Relaxed structures from a DFT study of Li on In's site in In2O3 (Ia-3)

They can include metastable forms and reference structures, such as a clean host or a free molecule. Learned potentials proposed many of the starting structures, and made any amorphous part.

A periodic cell (In31LiO48, charge +1, net moment 1 μB), relaxed in DD-RSH-CAM:
80
Lattice="0 0 -10.1568 0 10.1568 0 10.1568 0 0" pbc="T T T"
In 5.091 5.073 -10.155
In 5.054 0.002 -10.133
In 7.612 7.283 -10.14
O 3.747 1.42 -9.284
O 6.47 3.734 -9.182
O 1.379 6.61 -9.127
O 8.868 8.815 -9.149
O 9.158 1.458 -8.87
O 0.957 3.756 -8.84
O 3.704 4.143 -8.758
O 6.035 6.516 -8.801
O 4.027 8.722 -8.846
O 6.447 0.963 -8.736
O 8.771 6.028 -8.743
O 1.145 9.713 -8.097
In 5.021 2.509 -7.961
In 10.039 7.491 -7.85
Li 3.338 0.005 -7.619
In 7.966 0 -7.618
In 2.201 5.079 -7.618
In 7.201 5.079 -7.618
In 10.039 2.667 -7.387
In 5.02 7.648 -7.275
O 1.155 0.427 -7.148
O 8.771 4.129 -6.492
O 3.704 6.014 -6.478
O 6.447 9.194 -6.501
O 4.028 1.435 -6.39
O 6.035 3.64 -6.434
O 0.957 6.4 -6.396
O 9.157 8.699 -6.366
O 8.873 1.341 -6.088
O 1.379 3.546 -6.11
O 6.469 6.423 -6.054
O 3.747 8.737 -5.951
In 7.612 2.873 -5.095
In 0.004 5.044 -5.051
In 5.091 5.083 -5.081
In 2.578 7.271 -5.052
In 7.571 7.931 -5.054
In 5.054 10.154 -5.103
In 2.651 2.242 -5.034
In 10.076 10.081 -4.983
O 6.518 1.336 -4.143
O 3.689 3.765 -4.094
O 8.745 6.406 -4.085
O 1.396 8.792 -4.039
O 1.017 1.385 -3.879
O 9.202 3.638 -3.751
O 6.45 4.096 -3.673
O 1.361 6.038 -3.659
O 4.134 6.478 -3.713
O 6.067 8.746 -3.72
O 3.764 1 -3.617
O 8.8 9.144 -3.595
In 5.118 2.548 -2.874
In 0.017 7.592 -2.851
In 2.236 0 -2.54
In 7.237 0 -2.54
In 2.916 5.078 -2.54
In 7.959 5.078 -2.539
In 0.017 2.563 -2.228
In 5.117 7.609 -2.205
O 8.8 1.012 -1.485
O 3.763 9.157 -1.462
O 6.067 1.41 -1.359
O 4.134 3.678 -1.366
O 1.361 4.118 -1.421
O 6.45 6.061 -1.406
O 9.201 6.518 -1.329
O 1.016 8.77 -1.201
O 1.396 1.364 -1.04
O 8.745 3.75 -0.994
O 3.689 6.392 -0.985
O 6.517 8.82 -0.937
In 10.076 0.074 -0.096
In 7.572 2.226 -0.026
In 2.578 2.886 -0.027
In 0.004 5.113 -0.028
In 2.65 7.915 -0.045

A periodic cell (In31LiO48), relaxed in DD-RSH-CAM:
80
Lattice="0 0 -10.1568 0 10.1568 0 10.1568 0 0" pbc="T T T"
In 5.048 0.004 -10.125
In 10.136 0.073 -10.139
In 5.098 5.076 -10.149
In 7.615 7.288 -10.138
O 3.752 1.437 -9.299
O 6.481 3.738 -9.184
O 8.791 8.82 -9.168
O 1.396 6.598 -9.139
O 9.123 1.475 -8.859
O 4.05 8.705 -8.861
O 0.956 3.733 -8.83
O 3.709 4.152 -8.755
O 6.047 6.511 -8.797
O 6.432 0.963 -8.734
O 8.801 6.054 -8.736
O 1.094 9.665 -8.172
In 5.018 2.502 -7.959
In 10.108 7.606 -7.889
In 7.951 -0.001 -7.618
In 2.191 5.079 -7.619
In 7.24 5.078 -7.618
Li 3.07 10.153 -7.607
In 10.108 2.55 -7.348
In 5.017 7.654 -7.278
O 1.1 0.482 -7.071
O 8.8 4.103 -6.5
O 3.709 6.005 -6.481
O 6.431 9.192 -6.502
O 4.05 1.451 -6.375
O 6.048 3.646 -6.439
O 0.957 6.422 -6.407
O 9.123 8.681 -6.377
O 8.795 1.336 -6.07
O 1.396 3.558 -6.099
O 6.481 6.419 -6.052
O 3.749 8.723 -5.94
In 7.617 2.867 -5.099
In 0.001 5.043 -5.069
In 5.098 5.081 -5.087
In 2.575 7.261 -5.059
In 7.577 7.938 -5.055
In 10.137 10.082 -5.098
In 5.049 10.153 -5.111
In 2.65 2.228 -5.042
O 6.509 1.34 -4.126
O 3.697 3.757 -4.093
O 8.748 6.406 -4.09
O 1.403 8.786 -4.042
O 1.016 1.383 -3.89
O 9.207 3.639 -3.744
O 6.457 4.1 -3.672
O 1.361 6.034 -3.665
O 4.139 6.475 -3.713
O 6.079 8.749 -3.72
O 3.76 0.995 -3.611
O 8.829 9.163 -3.636
In 5.124 2.543 -2.872
In 0.012 7.611 -2.855
In 2.217 0 -2.54
In 7.276 0 -2.54
In 2.914 5.078 -2.539
In 7.973 5.079 -2.54
In 0.012 2.545 -2.225
In 5.123 7.614 -2.206
O 3.759 9.163 -1.468
O 8.829 0.993 -1.443
O 6.08 1.407 -1.359
O 4.14 3.683 -1.367
O 1.361 4.122 -1.415
O 6.457 6.057 -1.407
O 9.207 6.517 -1.335
O 1.016 8.773 -1.191
O 1.403 1.371 -1.037
O 8.748 3.751 -0.99
O 3.696 6.4 -0.987
O 6.508 8.816 -0.954
In 7.577 2.219 -0.024
In 2.575 2.897 -0.021
In 0.001 5.113 -0.011
In 2.649 7.929 -0.036

A periodic cell (In31LiO48, charge -1, net moment 1 μB), relaxed in DD-RSH-CAM:
80
Lattice="0 0 -10.1568 0 10.1568 0 10.1568 0 0" pbc="T T T"
In 2.554 2.866 -10.151
In 0.03 0.004 -10.129
In 7.625 2.191 -10.147
In 5.069 5.078 -10.145
In 10.146 5.063 -10.15
In 7.609 7.281 -10.149
O 3.745 1.38 -9.27
O 6.488 3.732 -9.185
O 1.399 6.385 -9.203
O 8.736 8.809 -9.191
O 4.252 8.511 -8.927
O 6.446 0.961 -8.76
O 9.191 1.414 -8.809
O 0.968 3.646 -8.81
O 6.02 6.519 -8.79
O 1.378 9.133 -8.803
O 3.721 4.118 -8.745
O 8.79 6.054 -8.747
In 5.043 2.493 -7.956
In 0.038 7.647 -7.977
In 7.966 0 -7.623
In 2.187 5.067 -7.615
In 7.274 5.063 -7.621
Li 2.623 0.121 -7.518
In 0.013 2.525 -7.26
In 5.105 7.577 -7.146
O 1.285 1.028 -6.451
O 8.824 4.104 -6.494
O 3.734 5.993 -6.469
O 6.459 9.18 -6.488
O 4.151 1.504 -6.354
O 6.07 3.677 -6.441
O 0.983 6.505 -6.439
O 9.2 8.743 -6.437
O 8.693 1.345 -6.056
O 1.425 3.765 -6.041
O 6.522 6.407 -6.018
O 3.745 8.732 -6.02
In 0.013 0.016 -5.103
In 5.04 0.013 -5.129
In 2.545 2.17 -5.126
In 7.608 2.884 -5.087
In 5.071 5.043 -5.071
In 0.01 5.08 -5.085
In 2.554 7.284 -5.088
In 7.63 7.984 -5.076
O 6.484 1.351 -4.111
O 3.651 3.719 -4.097
O 8.75 6.434 -4.112
O 1.413 8.809 -4.123
O 0.964 1.417 -3.708
O 9.179 3.673 -3.726
O 6.428 4.109 -3.659
O 1.355 6.055 -3.67
O 4.118 6.476 -3.714
O 6.057 8.753 -3.724
O 8.812 9.2 -3.682
O 3.723 0.961 -3.644
In 5.063 2.535 -2.904
In 10.15 7.617 -2.913
In 2.177 0.009 -2.554
In 7.273 0.013 -2.56
In 2.886 5.072 -2.541
In 7.962 5.082 -2.537
In 10.156 2.534 -2.189
In 5.071 7.63 -2.197
O 8.808 0.964 -1.406
O 6.076 1.444 -1.38
O 4.114 3.683 -1.357
O 1.349 4.098 -1.414
O 6.425 6.061 -1.397
O 9.18 6.488 -1.357
O 0.939 8.746 -1.399
O 3.705 9.186 -1.403
O 1.408 1.347 -0.968
O 8.74 3.728 -0.97
O 3.651 6.441 -0.969
O 6.463 8.825 -0.963
In 5.065 0.085 -0.064
In 2.447 7.948 -0.061

A periodic cell (In31LiO48, charge -2), relaxed in DD-RSH-CAM:
80
Lattice="0 0 -10.1568 0 10.1568 0 10.1568 0 0" pbc="T T T"
In 7.604 2.179 -10.155
In 2.559 2.873 -10.154
In 0.006 5.073 -10.153
In 5.07 5.086 -10.147
In 7.603 7.269 -10.149
In 2.551 8 -10.101
In 0.022 10.145 -10.131
In 5.04 10.151 -10.117
O 3.744 1.422 -9.275
O 6.489 3.725 -9.192
O 1.419 6.397 -9.192
O 8.701 8.808 -9.186
O 4.164 8.661 -8.882
O 9.185 1.419 -8.812
O 0.968 3.651 -8.813
O 6.064 6.476 -8.797
O 1.302 9.147 -8.781
O 6.449 0.964 -8.744
O 3.723 4.138 -8.746
O 8.816 6.05 -8.747
In 5.04 2.5 -7.964
In 0.03 7.647 -7.979
In 2.185 5.079 -7.621
In 7.268 5.078 -7.62
Li 2.787 10.134 -7.617
In 7.964 10.156 -7.619
In 0.03 2.506 -7.26
In 5.038 7.656 -7.278
O 1.304 1.006 -6.458
O 8.816 4.106 -6.493
O 3.723 6.019 -6.493
O 6.447 9.19 -6.496
O 4.173 1.503 -6.353
O 6.066 3.682 -6.443
O 0.968 6.503 -6.427
O 9.185 8.735 -6.428
O 8.702 1.347 -6.054
O 1.42 3.757 -6.049
O 6.488 6.432 -6.048
O 3.739 8.739 -5.969
In 0.022 0.009 -5.109
In 5.041 0.007 -5.123
In 2.553 2.154 -5.139
In 7.604 2.886 -5.092
In 0.006 5.082 -5.086
In 5.069 5.07 -5.093
In 2.557 7.285 -5.087
In 7.605 7.977 -5.084
O 6.49 1.352 -4.103
O 3.657 3.724 -4.111
O 8.739 6.429 -4.11
O 1.404 8.805 -4.109
O 0.963 1.413 -3.713
O 9.183 3.666 -3.729
O 6.428 4.108 -3.667
O 1.351 6.051 -3.666
O 4.116 6.474 -3.719
O 6.052 8.746 -3.726
O 8.806 9.192 -3.674
O 3.719 0.97 -3.645
In 5.063 2.525 -2.895
In -0.001 7.626 -2.897
In 2.182 0.001 -2.54
In 7.258 0 -2.542
In 2.893 5.078 -2.541
In 7.964 5.077 -2.541
In -0.001 2.527 -2.187
In 5.063 7.63 -2.187
O 8.806 0.963 -1.408
O 6.054 1.41 -1.358
O 4.117 3.684 -1.365
O 1.35 4.104 -1.417
O 6.428 6.048 -1.417
O 9.184 6.489 -1.354
O 0.963 8.741 -1.371
O 3.719 9.185 -1.437
O 1.404 1.351 -0.972
O 8.741 3.726 -0.973
O 3.658 6.432 -0.973
O 6.49 8.804 -0.98

A periodic cell (In31LiO48, charge -1, net moment 1 μB), relaxed in DD-RSH-CAM:
80
Lattice="0 0 -10.1568 0 10.1568 0 10.1568 0 0" pbc="T T T"
In 2.557 2.869 -10.151
In 0.009 5.074 -10.155
In 7.608 7.271 -10.154
In 2.544 7.987 -10.114
In 0.015 10.138 -10.134
In 5.037 10.145 -10.11
O 3.74 1.42 -9.207
O 6.52 3.751 -9.225
O 1.422 6.393 -9.197
O 8.693 8.811 -9.183
O 4.156 8.645 -8.896
O 6.456 0.98 -8.751
O 9.197 1.413 -8.804
O 0.983 3.651 -8.804
O 3.735 4.162 -8.769
O 6.068 6.478 -8.801
O 1.286 9.129 -8.786
O 8.821 6.05 -8.749
In 5.106 2.581 -8.096
In 0.013 7.631 -7.983
Li 2.621 10.034 -7.685
In 7.964 0 -7.616
In 2.187 5.089 -7.624
In 7.276 5.091 -7.621
In 0.041 2.506 -7.263
In 5.04 7.663 -7.288
O 6.025 3.639 -6.455
O 8.794 4.1 -6.495
O 3.721 6.042 -6.497
O 6.442 9.195 -6.478
O 1.381 1.017 -6.437
O 0.967 6.505 -6.429
O 9.188 8.738 -6.431
O 4.248 1.632 -6.317
O 8.739 1.344 -6.051
O 6.488 6.424 -6.056
O 1.401 3.766 -6.038
O 3.728 8.788 -5.986
In 7.61 2.871 -5.094
In 5.068 5.078 -5.097
In 10.146 5.091 -5.089
In 2.553 7.292 -5.092
In 7.623 7.963 -5.092
In 0.03 10.15 -5.111
In 2.448 2.204 -5.024
In 5.061 10.069 -5.024
O 6.467 1.329 -4.118
O 3.651 3.717 -4.114
O 8.737 6.424 -4.112
O 1.408 8.806 -4.111
O 3.705 0.971 -3.68
O 0.941 1.406 -3.689
O 9.18 3.661 -3.73
O 6.423 4.093 -3.687
O 1.346 6.053 -3.669
O 4.112 6.478 -3.73
O 6.071 8.713 -3.708
O 8.809 9.187 -3.676
In 5.07 2.525 -2.887
In 10.155 7.619 -2.892
In 2.884 5.083 -2.542
In 7.96 5.071 -2.547
In 2.178 10.145 -2.53
In 7.272 10.143 -2.525
In 10.151 2.536 -2.172
In 5.062 7.622 -2.179
O 8.812 0.958 -1.405
O 6.055 1.405 -1.356
O 4.117 3.678 -1.366
O 1.352 4.099 -1.415
O 6.426 6.049 -1.427
O 9.179 6.482 -1.357
O 0.964 8.736 -1.37
O 3.724 9.195 -1.442
O 1.414 1.345 -0.963
O 8.748 3.723 -0.975
O 3.651 6.435 -0.99
O 6.485 8.805 -0.974
In 7.631 2.172 -0.009
In 5.07 5.113 -0.015

A periodic cell (In31LiO48, charge +4), relaxed in DD-RSH-CAM:
80
Lattice="0 0 -10.1568 0 10.1568 0 10.1568 0 0" pbc="T T T"
In 7.65 2.264 -10.153
In 5.093 5.094 -10.154
O 3.822 1.478 -9.279
O 6.499 3.758 -9.167
O 8.752 8.811 -9.178
O 1.347 6.486 -9.142
O 9.206 1.433 -8.832
O 0.982 3.717 -8.825
O 6.04 6.546 -8.837
O 6.458 0.977 -8.715
O 3.739 4.184 -8.692
O 8.758 6.015 -8.734
O 1.124 9.181 -8.58
O 3.658 8.623 -8.34
In 5.096 2.596 -7.936
In 9.998 7.478 -7.862
Li 3.41 0.559 -7.832
In 7.256 5.05 -7.621
In 2.201 5.097 -7.625
O 1.859 9.716 -7.561
In 7.978 10.148 -7.633
In 10.032 2.701 -7.374
In 5.223 7.505 -7.244
O 2.798 8.771 -7.237
O 8.777 4.12 -6.469
O 6.249 9.175 -6.478
O 6.036 3.673 -6.388
O 3.719 6.246 -6.419
O 0.93 6.354 -6.385
O 9.087 8.716 -6.367
O 4.036 1.403 -6.347
O 8.94 1.323 -6.089
O 1.407 3.528 -6.102
O 6.542 6.389 -6.02
In 7.662 2.915 -5.06
In 5.207 0.193 -5.035
In 2.656 2.272 -4.973
In 10.135 5.009 -5.021
In 5.116 5.122 -5.011
In 2.426 7.111 -4.973
In 7.579 7.921 -4.986
In 10.049 10.083 -4.937
O 1.481 8.793 -4.165
O 6.616 1.395 -4.102
O 3.698 3.811 -4.067
O 8.74 6.399 -4.067
O 1.05 1.353 -3.847
O 9.209 3.626 -3.722
O 4.086 6.552 -3.7
O 6.022 8.808 -3.726
O 3.827 1.001 -3.578
O 6.458 4.14 -3.647
O 1.306 5.992 -3.588
O 8.802 9.125 -3.574
In 5.147 2.64 -2.838
In 10.143 7.571 -2.834
In 2.252 0.017 -2.506
In 7.289 0.028 -2.514
In 2.904 5.091 -2.473
In 7.961 5.091 -2.495
In 0.038 2.56 -2.205
In 5.081 7.658 -2.156
O 8.827 1.021 -1.461
O 6.14 1.513 -1.378
O 1.367 4.103 -1.398
O 6.422 6.104 -1.407
O 4.129 3.704 -1.322
O 9.185 6.513 -1.307
O 0.973 8.764 -1.33
O 3.719 9.198 -1.222
O 1.422 1.347 -1.001
O 8.764 3.756 -0.979
O 3.665 6.448 -0.945
O 6.465 8.882 -0.946
In 10.072 0.048 -0.085
In 5.14 0.202 -0.104
In 2.452 7.884 -0.063
In 2.559 2.913 -0.003
In 10.154 5.094 -0.012
In 7.618 7.306 -0.019

A periodic cell (In31LiO48, charge +3, net moment 1 μB), relaxed in DD-RSH-CAM:
80
Lattice="0 0 -10.1568 0 10.1568 0 10.1568 0 0" pbc="T T T"
O 3.779 1.446 -9.29
O 6.476 3.732 -9.198
O 1.376 6.603 -9.118
O 8.886 8.811 -9.144
O 9.228 1.426 -8.855
O 6.072 6.494 -8.874
O 4.09 8.749 -8.859
O 0.968 3.766 -8.842
O 8.767 6.014 -8.754
O 6.482 0.973 -8.737
O 3.722 4.183 -8.743
In 5.05 2.566 -7.981
Li 3.532 0.224 -7.894
In 9.994 7.462 -7.842
O 1.45 9.325 -7.845
In 2.209 5.123 -7.648
In 7.206 5.07 -7.648
In 7.975 10.153 -7.628
In 10.018 2.719 -7.402
In 5.092 7.601 -7.422
O 1.937 9.692 -6.715
O 8.752 4.135 -6.496
O 3.691 6.228 -6.489
O 6.263 9.186 -6.518
O 4.042 1.424 -6.41
O 6.015 3.675 -6.434
O 0.91 6.363 -6.383
O 9.08 8.719 -6.352
O 2.946 8.959 -6.294
O 8.913 1.338 -6.105
O 1.383 3.537 -6.131
O 6.455 6.443 -6.104
In 5.159 0.173 -5.1
In 7.616 2.922 -5.093
In 5.081 5.136 -5.088
In 2.646 2.271 -5.033
In 10.117 5.016 -5.032
In 2.414 7.162 -4.999
In 7.521 7.912 -5.032
In 9.982 10.108 -4.889
O 6.577 1.386 -4.134
O 3.681 3.811 -4.113
O 8.713 6.405 -4.087
O 1.352 8.763 -4.027
O 1.028 1.368 -3.867
O 4.067 6.55 -3.758
O 5.986 8.805 -3.775
O 3.786 1.02 -3.654
O 9.183 3.624 -3.745
O 6.427 4.136 -3.69
O 1.295 5.988 -3.619
O 8.742 9.118 -3.56
In 5.123 2.604 -2.867
In 10.136 7.584 -2.818
In 2.241 0.008 -2.535
In 7.225 0.017 -2.526
In 2.897 5.085 -2.522
In 7.943 5.077 -2.533
In 0.02 2.575 -2.217
In 5.087 7.635 -2.219
O 8.794 1.025 -1.493
O 3.756 9.181 -1.451
O 6.067 1.438 -1.373
O 4.118 3.688 -1.367
O 1.362 4.11 -1.411
O 6.426 6.084 -1.45
O 9.185 6.511 -1.321
O 1.016 8.768 -1.192
O 1.401 1.358 -1.027
O 8.749 3.755 -0.99
O 3.68 6.41 -1
O 6.521 8.833 -0.969
In 10.049 0.06 -0.14
In 5.091 0.031 -0.026
In 7.595 2.232 -0.034
In 2.568 2.899 -0.018
In 0.011 5.119 -0.036
In 5.096 5.076 -0.042
In 7.625 7.289 -0.029
In 2.646 7.921 -0.027

A periodic cell (In31LiO48, charge +4), relaxed in HSE06:
80
Lattice="0 0 -10.1568 0 10.1568 0 10.1568 0 0" pbc="T T T"
O 3.793 1.456 -9.27
O 6.497 3.756 -9.173
O 8.754 8.805 -9.181
O 1.353 6.494 -9.125
O 6.032 6.563 -8.856
O 9.198 1.433 -8.836
O 0.989 3.71 -8.834
O 6.443 0.977 -8.702
O 3.751 4.179 -8.682
O 8.754 6.004 -8.749
O 1.095 9.217 -8.562
O 3.635 8.637 -8.284
In 5.083 2.591 -7.937
In 9.987 7.472 -7.86
Li 3.404 0.525 -7.813
In 7.253 5.045 -7.628
In 2.211 5.096 -7.616
In 7.973 10.145 -7.631
O 1.81 9.747 -7.506
In 10.043 2.692 -7.383
In 5.236 7.513 -7.252
O 2.755 8.772 -7.162
O 8.787 4.127 -6.484
O 6.272 9.184 -6.487
O 6.033 3.658 -6.385
O 3.733 6.234 -6.427
O 0.934 6.371 -6.381
O 9.101 8.718 -6.365
O 4.025 1.383 -6.343
O 8.941 1.328 -6.091
O 1.419 3.541 -6.108
O 6.557 6.388 -6.029
In 7.666 2.91 -5.071
In 5.2 0.182 -5.04
In 2.652 2.263 -4.975
In 10.148 5.008 -5.026
In 5.115 5.12 -5.021
In 2.445 7.133 -4.987
In 7.585 7.922 -4.984
In 10.065 10.092 -4.948
O 1.517 8.819 -4.179
O 6.621 1.386 -4.107
O 3.69 3.812 -4.073
O 8.747 6.399 -4.078
O 1.047 1.368 -3.85
O 9.213 3.622 -3.729
O 6.459 4.141 -3.655
O 4.096 6.564 -3.707
O 6.012 8.8 -3.735
O 3.829 0.992 -3.567
O 1.313 6.003 -3.593
O 8.814 9.129 -3.573
In 5.148 2.638 -2.844
In 10.152 7.571 -2.841
In 2.256 0.011 -2.506
In 7.289 0.029 -2.517
In 2.903 5.094 -2.48
In 7.967 5.087 -2.505
In 0.041 2.557 -2.211
In 5.076 7.657 -2.152
O 8.828 1.022 -1.474
O 6.138 1.516 -1.373
O 1.363 4.106 -1.41
O 6.418 6.096 -1.421
O 4.128 3.696 -1.322
O 9.19 6.519 -1.309
O 0.974 8.76 -1.331
O 3.719 9.198 -1.206
O 1.426 1.342 -0.998
O 8.761 3.759 -0.979
O 3.656 6.446 -0.941
O 6.469 8.883 -0.941
In 10.068 0.042 -0.095
In 5.134 0.196 -0.092
In 7.646 2.262 0.001
In 2.557 2.904 -0.003
In 0.002 5.092 -0.02
In 5.091 5.09 -0.003
In 7.618 7.303 -0.028
In 2.45 7.888 -0.04

A periodic cell (In31LiO48, charge +4), relaxed in DD-RSH-CAM:
80
Lattice="0 0 -10.1568 0 10.1568 0 10.1568 0 0" pbc="T T T"
In 7.646 2.268 -10.153
In 5.091 5.098 -10.153
O 3.816 1.476 -9.278
O 6.495 3.761 -9.166
O 8.758 8.819 -9.183
O 1.35 6.499 -9.139
O 9.2 1.444 -8.836
O 0.98 3.724 -8.826
O 6.039 6.552 -8.839
O 6.456 0.979 -8.72
O 3.737 4.183 -8.694
O 8.757 6.022 -8.738
O 1.113 9.212 -8.559
O 3.633 8.611 -8.294
In 5.09 2.595 -7.939
In 9.999 7.486 -7.869
Li 3.426 0.502 -7.836
In 2.201 5.095 -7.621
In 7.257 5.051 -7.624
In 7.974 10.151 -7.638
O 1.833 9.688 -7.505
In 10.032 2.706 -7.376
In 5.228 7.5 -7.241
O 2.761 8.705 -7.206
O 8.778 4.121 -6.472
O 6.255 9.171 -6.478
O 6.037 3.669 -6.392
O 3.728 6.232 -6.414
O 0.931 6.357 -6.386
O 9.091 8.719 -6.372
O 4.04 1.389 -6.343
O 8.944 1.321 -6.095
O 1.414 3.529 -6.104
O 6.546 6.388 -6.019
In 7.661 2.915 -5.063
In 5.216 0.194 -5.035
In 2.662 2.266 -4.976
In 10.135 5.013 -5.026
In 5.113 5.116 -5.016
In 2.43 7.11 -4.977
In 7.584 7.924 -4.992
In 10.053 10.084 -4.94
O 1.483 8.787 -4.161
O 6.622 1.395 -4.1
O 3.701 3.806 -4.066
O 8.743 6.405 -4.067
O 1.056 1.349 -3.854
O 9.209 3.629 -3.725
O 4.089 6.55 -3.698
O 6.025 8.807 -3.73
O 3.827 1 -3.575
O 6.459 4.141 -3.65
O 1.309 5.991 -3.594
O 8.806 9.13 -3.578
In 5.146 2.64 -2.84
In 10.146 7.576 -2.84
In 2.249 0.02 -2.507
In 7.294 0.028 -2.515
In 2.906 5.091 -2.477
In 7.961 5.094 -2.5
In 0.04 2.567 -2.207
In 5.084 7.657 -2.159
O 8.827 1.027 -1.466
O 6.143 1.519 -1.379
O 1.368 4.109 -1.399
O 6.423 6.107 -1.405
O 4.133 3.707 -1.322
O 9.188 6.517 -1.31
O 0.971 8.77 -1.326
O 3.716 9.2 -1.218
O 1.419 1.356 -1.004
O 8.761 3.761 -0.981
O 3.664 6.45 -0.949
O 6.466 8.887 -0.95
In 10.072 0.058 -0.091
In 5.137 0.208 -0.112
In 2.445 7.88 -0.072
In 2.562 2.915 -0.004
In 10.152 5.094 -0.014
In 7.618 7.311 -0.018
